In2Ga3AlP6 (P-4m2)

This crystal was modelled from In2Ga3AlAs6 (P-4m2; itself made from InGaAs2 by substitution) by replacing As by P.

How was it computed?
Structure relaxed by r2SCAN in our DFT code. Also run on that structure: the hybrid HSE06 (our DFT code).

Computing times, on virtual CPUs of a shared AMD EPYC server
Method | k-points | One run
r2SCAN (our DFT code) | 6×6×2 | 49 s on 1 CPU
LAK (VASP) | 6×6×2 | not given
DD-RSH-CAM (VASP) | 4×4×1 | not given
HSE06 (our DFT code) | 4×4×1 | 69 s on 1 CPU
One run is the wall time to compute the 12-atom cell from scratch, at fixed geometry with those k-points, plus any analysis of its bands, orbitals and charges, which differs between methods. One run of DD-RSH-CAM (VASP) leaves out the run for its permittivity. Semilocal runs correct the energies, forces and stresses of HSE06 (our DFT code) for a coarse k-mesh, and a single run's time leaves them out.

The formation energy's elemental references include orthorhombic P. For the thermal conductivity, force constants were fitted to randomly displaced supercells, with k-meshes of their own, for the phonons' Boltzmann equation with three-phonon, four-phonon and isotope scattering. The crystal is perfect, ordered and at its 0 K volume, and conduction and scattering by electrons are left out. With r2SCAN or PBEsol, half of about 90 measured crystals came within a fifth and nine in ten within a factor of 2, not counting the softest and most anharmonic, for which no value is given. A random alloy can conduct several times less than an ordered one, and tens of times less if its masses differ widely. A learned potential lacks long-range dipole forces, and is typically 10 to 25% from DFT. The HSE06 k-mesh is coarse, which can put its gap about 0.05 eV off.

Where are the atoms?
The crystal is tetragonal, P-4m2 (No. 115), with a = 3.957 Å, c = 16.896 Å. Its sites are Al 1a (0, 0, 0); Ga 2f (1/2, 1/2, 0.1582), 1c (1/2, 1/2, 1/2); P 2g (1/2, 0, 0.0788), 2g (1/2, 0, 0.4218), 2g (0, 1/2, 0.2363); In 2e (0, 0, 0.3290).

What does the calculation predict?
Band gap (eV): r2SCAN gives 1.64, HSE06 gives 2.06
Formation energy (eV/atom): r2SCAN gives −0.487
Volume per atom (Å³): r2SCAN gives 22.05
Mean lattice thermal conductivity at 300 K (W/(m K)): r2SCAN gives 35.0

In r2SCAN the gap is direct; the valence edge is mainly P p; the conduction edge is mainly Ga s and P s. SG4 in the program VASP disagrees on the formation energy, giving −0.297 eV/atom. Local-orbital WC in the program SIESTA disagrees on the formation energy, giving −0.341 eV/atom.

What is known of its stability?
At 0 K, r2SCAN finds no imaginary vibration at the zone centre.